Relaxed structures: Ga2AlP3

The amount of Mg in Ga2AlP3 was varied, by putting it in place of one Ga atom in cells of 30 and 12 atoms. In each cell the atoms and the lattice relaxed.

Mg substituting for Ga in Ga2AlP3 (I-4m2), 10% Mg, relaxed in PBEsol (VASP):
30
Lattice="-7.7525 -3.8745 0 -3.8801 7.7569 0 1.9362 5.8157 -8.1616" pbc="T T T"
Al -1.942 9.695 -8.16
P -5.931 3.875 -6.855
P -1.826 3.884 -6.855
P -5.819 7.758 -6.798
P -1.986 7.76 -6.788
P -1.898 11.63 -6.788
Ga -7.792 3.859 -5.453
Mg -3.879 3.879 -5.461
Ga 0.035 3.9 -5.453
Ga -7.733 7.723 -5.411
Ga -3.905 7.792 -5.411
P -7.755 1.942 -4.072
P -7.759 5.778 -4.079
P -3.879 9.738 -4.079
P -3.868 1.846 -4.034
P -3.889 5.913 -4.034
Ga -5.802 1.904 -2.726
Ga -1.937 1.933 -2.719
Ga -9.695 5.82 -2.722
Ga -5.821 5.826 -2.719
Ga -1.955 5.854 -2.726
P -1.939 0.001 -1.365
P -5.799 3.859 -1.391
P -1.959 3.9 -1.391
P -5.834 -0.015 -1.342
P -9.676 3.899 -1.342
Al -7.793 -0.005 -0.004
Al -3.871 0.007 -0.001
Al -7.717 3.889 -0.004
Al -3.886 7.752 -0.001

Mg substituting for Ga in Ga2AlP3 (I-4m2), 25% Mg, relaxed in PBEsol (VASP):
12
Lattice="3.8672 3.8351 0 3.879 -3.8468 0 1.9336 1.9175 -8.4036" pbc="T T T"
P 5.895 -0.019 -7.072
P 5.718 3.842 -7.072
Mg 3.873 -0.006 -5.628
Ga 3.867 3.835 -5.611
P 7.754 1.833 -4.114
P 3.859 1.991 -4.114
Ga 1.934 1.918 -2.759
Ga 5.807 1.912 -2.807
P 1.958 -0.03 -1.4
P 5.788 0.018 -1.4
Al 3.873 -0.006 0
Al 3.867 3.835 -0.04
